Relaxed structures: FeNiB2

One point defect at a time was put into FeNiB2: B vacancy (site 2 of 2); Fe vacancy; O interstitial. The perfect cell has 32 atoms. Its lattice was held, and the atoms relaxed.

A neutral B vacancy (site 2 of 2) in FeNiB2 (I-4m2), 32-atom cell, spin-polarized, relaxed in PBEsol:
31
Lattice="-5.8497 0 0 0 5.8497 0 1.4624 1.4624 -7.2691" pbc="T T T"
Fe -4.383 2.918 -6.443
Fe -1.467 2.918 -6.441
Fe -4.384 5.857 -6.441
Fe -1.466 5.856 -6.443
B -2.925 1.462 -6.001
B 0 1.462 -6.003
B -2.925 4.388 -6.001
B 0.001 3.006 -4.998
B -0.002 5.77 -4.995
B -2.926 2.931 -4.949
B -2.923 5.844 -4.948
Ni -4.4 1.463 -4.378
Ni -1.449 1.465 -4.378
Ni -4.396 4.388 -4.379
Ni -1.453 4.384 -4.378
Ni -2.931 2.919 -2.882
Ni 0.006 2.925 -2.895
Ni -0.004 5.849 -2.898
Ni -2.92 5.855 -2.886
B -4.391 1.459 -2.31
B -1.459 1.468 -2.309
B -4.389 4.39 -2.318
B -1.461 4.382 -2.316
B -2.924 1.462 -1.264
B -0.001 1.461 -1.268
B -2.924 4.388 -1.268
B -0.001 4.388 -1.269
Fe -4.388 2.927 -0.805
Fe -1.461 2.926 -0.802
Fe -4.387 5.848 -0.817
Fe -1.462 5.848 -0.808

A neutral Fe vacancy in FeNiB2 (I-4m2), 32-atom cell, spin-polarized, relaxed in PBEsol:
31
Lattice="-5.8497 0 0 0 5.8497 0 1.4624 1.4624 -7.2691" pbc="T T T"
Fe -4.388 5.844 -6.469
Fe -4.385 2.93 -6.422
Fe -1.462 5.853 -6.426
B -2.922 1.47 -6.015
B -0.003 1.471 -6.01
B -2.917 4.379 -6.012
B -0.007 4.379 -6.01
B -2.922 2.926 -4.995
B 0.002 2.928 -4.988
B -2.92 5.849 -4.976
B -0.005 5.847 -4.97
Ni -4.393 1.443 -4.368
Ni -1.457 1.522 -4.448
Ni -1.461 4.329 -4.445
Ni -4.388 4.406 -4.359
Ni -2.914 2.931 -2.902
Ni -0.012 2.933 -2.878
Ni -2.896 5.842 -2.899
Ni -0.029 5.842 -2.88
B -4.406 1.46 -2.314
B -1.446 1.465 -2.317
B -4.384 4.389 -2.275
B -1.467 4.383 -2.273
B -2.926 1.459 -1.326
B -0.001 1.466 -1.232
B -2.924 4.391 -1.21
B -0.002 4.387 -1.236
Fe -4.335 2.884 -0.803
Fe -1.516 2.881 -0.802
Fe -4.345 5.889 -0.806
Fe -1.504 5.892 -0.791

A neutral O interstitial in FeNiB2 (I-4m2), 32-atom cell, spin-polarized, relaxed in PBEsol:
33
Lattice="-5.8497 0 0 0 5.8497 0 1.4624 1.4624 -7.2691" pbc="T T T"
Fe -1.461 3.028 -6.403
Fe -4.357 3.069 -6.425
Fe -1.448 5.85 -6.42
Fe -4.378 5.721 -6.297
B -2.872 1.516 -5.951
B -0.027 1.514 -5.953
B -2.889 4.423 -5.98
B -0.008 4.413 -5.987
B 0.016 2.967 -4.958
B -2.909 2.97 -4.931
B -2.9 5.881 -4.944
B 0.001 5.873 -4.949
Ni -4.364 1.499 -4.418
Ni -1.455 1.485 -4.382
Ni -1.451 4.419 -4.353
Ni -4.37 4.375 -4.309
Ni -2.905 2.938 -2.906
Ni 0.015 2.857 -2.949
Ni -2.913 5.894 -2.929
Ni 0.02 5.877 -2.938
B -4.394 1.478 -2.343
B -1.422 1.475 -2.332
B -4.297 4.416 -2.3
B -1.517 4.422 -2.311
B 0.015 4.225 -1.498
B 0.018 1.523 -1.268
B -2.908 1.583 -1.322
B -2.904 4.422 -1.197
Fe -4.349 2.909 -0.829
Fe -1.467 2.907 -0.828
Fe -4.173 0.182 -0.749
Fe -1.648 0.179 -0.745
O 0.015 5.207 -0.521
